Relaxed structures: Ba2MgAu6Al

The outermost plane of Au on both faces of a (11-20) film of Ba2MgAu6Al was replaced by Cu, Ag or Pt. The film has 30 atoms in its cell. They relaxed, at the in-plane lattice that an earlier step gave it.

A (11-20) film of Ba2MgAu6Al, about 10 Å thick (on the ordered crystal's own axes), relaxed in PBEsol:
30
Lattice="9.9415 -0.0004 0 -0.4804 7.1816 0 0 0 22.6778" pbc="T T F"
Au 5.431 1.242 6.617
Au 4.03 5.939 6.617
Mg 4.731 3.591 7.616
Au 7.334 2.888 7.913
Al -0.24 3.591 7.861
Au 2.127 4.293 7.913
Ba 2.338 0.534 8.174
Ba 7.123 6.648 8.174
Au 5.302 1.65 9.448
Au 4.16 5.531 9.448
Au 9.353 2.123 9.866
Au 0.108 5.059 9.866
Mg 0 0 11.339
Al 4.971 0 11.339
Au 7.377 0.734 11.339
Ba 2.597 3.104 11.339
Ba 6.864 4.077 11.339
Au 2.084 6.447 11.339
Au 9.353 2.123 12.811
Au 0.108 5.059 12.811
Au 5.302 1.65 13.229
Au 4.16 5.531 13.229
Ba 2.338 0.534 14.503
Ba 7.123 6.648 14.503
Au 7.334 2.888 14.765
Al -0.24 3.591 14.816
Au 2.127 4.293 14.765
Mg 4.731 3.591 15.062
Au 5.431 1.242 16.061
Au 4.03 5.939 16.061

A (11-20) film of Ba2MgAu6Al, about 10 Å thick (on the ordered crystal's own axes), relaxed in r2SCAN:
30
Lattice="9.9415 -0.0004 0 -0.4804 7.1816 0 0 0 22.6778" pbc="T T F"
Au 5.392 1.27 6.506
Au 4.069 5.911 6.506
Mg 4.731 3.591 7.587
Au 7.326 2.921 7.836
Al -0.24 3.591 7.845
Au 2.135 4.26 7.836
Ba 2.321 0.538 8.069
Ba 7.141 6.644 8.069
Au 5.294 1.64 9.411
Au 4.167 5.541 9.411
Au 9.359 2.076 9.817
Au 0.102 5.105 9.817
Mg 0 0 11.339
Al 4.971 0 11.339
Au 7.384 0.691 11.339
Ba 2.58 3.106 11.339
Ba 6.881 4.075 11.339
Au 2.078 6.49 11.339
Au 9.359 2.076 12.861
Au 0.102 5.105 12.861
Au 5.294 1.64 13.267
Au 4.167 5.541 13.267
Ba 2.321 0.538 14.608
Ba 7.141 6.644 14.608
Au 7.326 2.921 14.842
Al -0.24 3.591 14.832
Au 2.135 4.26 14.842
Mg 4.731 3.591 15.091
Au 5.392 1.27 16.171
Au 4.069 5.911 16.171

A (11-20) film of Ba2MgAu6Al, about 10 Å thick (on the ordered crystal's own axes), with Cu for the outermost Au, relaxed in PBEsol:
30
Lattice="9.9415 -0.0004 0 -0.4804 7.1816 0 0 0 22.4426" pbc="T T F"
Cu 5.42 1.102 6.807
Cu 4.041 6.08 6.807
Mg 4.731 3.591 7.545
Au 7.319 2.765 7.725
Al -0.24 3.591 7.714
Au 2.142 4.416 7.725
Ba 2.243 0.578 8.11
Ba 7.219 6.603 8.11
Au 5.291 1.61 9.305
Au 4.17 5.571 9.305
Au 9.361 2.141 9.742
Au 0.1 5.04 9.742
Mg 0 0 11.221
Al 4.971 0 11.221
Au 7.378 0.751 11.221
Ba 2.627 3.131 11.221
Ba 6.834 4.05 11.221
Au 2.083 6.43 11.221
Au 9.361 2.141 12.701
Au 0.1 5.04 12.701
Au 5.291 1.61 13.137
Au 4.17 5.571 13.137
Ba 2.243 0.578 14.332
Ba 7.219 6.603 14.332
Au 7.319 2.765 14.717
Al -0.24 3.591 14.729
Au 2.142 4.416 14.717
Mg 4.731 3.591 14.897
Cu 5.42 1.102 15.636
Cu 4.041 6.08 15.636

A (11-20) film of Ba2MgAu6Al, about 10 Å thick (on the ordered crystal's own axes), with Cu for the outermost Au, relaxed in r2SCAN:
30
Lattice="9.9415 -0.0004 0 -0.4804 7.1816 0 0 0 22.4426" pbc="T T F"
Cu 5.397 1.114 6.724
Cu 4.064 6.067 6.724
Mg 4.731 3.591 7.523
Au 7.31 2.794 7.605
Au 2.151 4.387 7.605
Al -0.24 3.591 7.688
Ba 2.22 0.585 8.006
Ba 7.241 6.596 8.006
Au 5.29 1.594 9.256
Au 4.171 5.588 9.256
Au 9.375 2.103 9.69
Au 0.086 5.079 9.69
Mg 0 0 11.221
Al 4.971 0 11.221
Au 7.385 0.721 11.221
Ba 2.617 3.138 11.221
Ba 6.844 4.043 11.221
Au 2.076 6.46 11.221
Au 9.375 2.103 12.753
Au 0.086 5.079 12.753
Au 5.29 1.594 13.186
Au 4.171 5.588 13.186
Ba 2.22 0.585 14.436
Ba 7.241 6.596 14.436
Au 7.31 2.794 14.837
Al -0.24 3.591 14.754
Au 2.151 4.387 14.837
Mg 4.731 3.591 14.92
Cu 5.397 1.114 15.719
Cu 4.064 6.067 15.719

A (11-20) film of Ba2MgAu6Al, about 10 Å thick (on the ordered crystal's own axes), with Ag for the outermost Au, relaxed in PBEsol:
30
Lattice="9.9415 -0.0004 0 -0.4804 7.1816 0 0 0 22.4426" pbc="T T F"
Ag 5.46 1.239 6.45
Ag 4.001 5.942 6.45
Mg 4.731 3.591 7.645
Al -0.24 3.591 7.73
Au 7.335 2.85 7.816
Au 2.127 4.331 7.816
Ba 2.234 0.566 8.099
Ba 7.227 6.616 8.099
Au 5.307 1.542 9.258
Au 4.154 5.639 9.258
Au 9.369 2.139 9.762
Au 0.092 5.042 9.762
Mg 0 0 11.221
Al 4.971 0 11.221
Au 7.381 0.729 11.221
Ba 2.634 3.137 11.221
Ba 6.828 4.044 11.221
Au 2.08 6.452 11.221
Au 9.369 2.139 12.68
Au 0.092 5.042 12.68
Au 5.307 1.542 13.185
Au 4.154 5.639 13.185
Ba 2.234 0.566 14.343
Ba 7.227 6.616 14.343
Au 7.335 2.85 14.627
Au 2.127 4.331 14.627
Al -0.24 3.591 14.712
Mg 4.731 3.591 14.797
Ag 5.46 1.239 15.993
Ag 4.001 5.942 15.993

A (11-20) film of Ba2MgAu6Al, about 10 Å thick (on the ordered crystal's own axes), with Ag for the outermost Au, relaxed in r2SCAN:
30
Lattice="9.9415 -0.0004 0 -0.4804 7.1816 0 0 0 22.4426" pbc="T T F"
Ag 5.425 1.262 6.339
Ag 4.036 5.919 6.339
Mg 4.731 3.591 7.614
Au 7.324 2.88 7.716
Al -0.24 3.591 7.707
Au 2.137 4.301 7.716
Ba 2.228 0.564 8
Ba 7.233 6.617 8
Au 5.3 1.552 9.23
Au 4.161 5.63 9.23
Au 9.375 2.095 9.706
Au 0.086 5.086 9.706
Mg 0 0 11.221
Al 4.971 0 11.221
Au 7.386 0.7 11.221
Ba 2.608 3.133 11.221
Ba 6.853 4.049 11.221
Au 2.076 6.481 11.221
Au 9.375 2.095 12.736
Au 0.086 5.086 12.736
Au 5.3 1.552 13.213
Au 4.161 5.63 13.213
Ba 2.228 0.564 14.443
Ba 7.233 6.617 14.443
Au 7.324 2.88 14.727
Al -0.24 3.591 14.736
Au 2.137 4.301 14.727
Mg 4.731 3.591 14.828
Ag 5.425 1.262 16.104
Ag 4.036 5.919 16.104

A (11-20) film of Ba2MgAu6Al, about 10 Å thick (on the ordered crystal's own axes), with Pt for the outermost Au, relaxed in PBEsol:
30
Lattice="9.9415 -0.0004 0 -0.4804 7.1816 0 0 0 22.4426" pbc="T T F"
Mg 4.731 3.591 7.041
Pt 5.365 1.188 7.422
Pt 4.096 5.993 7.422
Au 7.271 3.013 7.887
Al -0.24 3.591 7.851
Au 2.19 4.169 7.887
Ba 2.317 0.714 7.989
Ba 7.144 6.468 7.989
Au 9.236 1.785 9.476
Au 0.225 5.396 9.476
Au 5.171 2.218 9.843
Au 4.29 4.963 9.843
Mg 0 0 11.221
Al 4.971 0 11.221
Au 7.345 0.655 11.221
Ba 2.016 3.054 11.221
Ba 7.445 4.128 11.221
Au 2.117 6.526 11.221
Au 5.171 2.218 12.599
Au 4.29 4.963 12.599
Au 9.236 1.785 12.966
Au 0.225 5.396 12.966
Ba 2.317 0.714 14.454
Ba 7.144 6.468 14.454
Au 7.271 3.013 14.556
Al -0.24 3.591 14.592
Au 2.19 4.169 14.556
Pt 5.365 1.188 15.021
Pt 4.096 5.993 15.021
Mg 4.731 3.591 15.402

A (11-20) film of Ba2MgAu6Al, about 10 Å thick (on the ordered crystal's own axes), with Pt for the outermost Au, relaxed in r2SCAN:
30
Lattice="9.9415 -0.0004 0 -0.4804 7.1816 0 0 0 22.4426" pbc="T T F"
Mg 4.731 3.591 6.905
Pt 5.339 1.205 7.369
Pt 4.123 5.976 7.369
Ba 2.281 0.707 7.843
Au 7.278 3.024 7.765
Al -0.24 3.591 7.821
Au 2.184 4.157 7.765
Ba 7.18 6.474 7.843
Au 9.234 1.768 9.436
Au 0.227 5.413 9.436
Au 5.154 2.188 9.821
Au 4.307 4.994 9.821
Mg 0 0 11.221
Al 4.971 0 11.221
Au 7.36 0.609 11.221
Ba 2.031 3.046 11.221
Ba 7.43 4.135 11.221
Au 2.101 6.572 11.221
Au 5.154 2.188 12.621
Au 4.307 4.994 12.621
Au 9.234 1.768 13.007
Au 0.227 5.413 13.007
Ba 2.281 0.707 14.599
Al -0.24 3.591 14.621
Ba 7.18 6.474 14.599
Au 7.278 3.024 14.677
Au 2.184 4.157 14.677
Pt 5.339 1.205 15.073
Pt 4.123 5.976 15.073
Mg 4.731 3.591 15.538
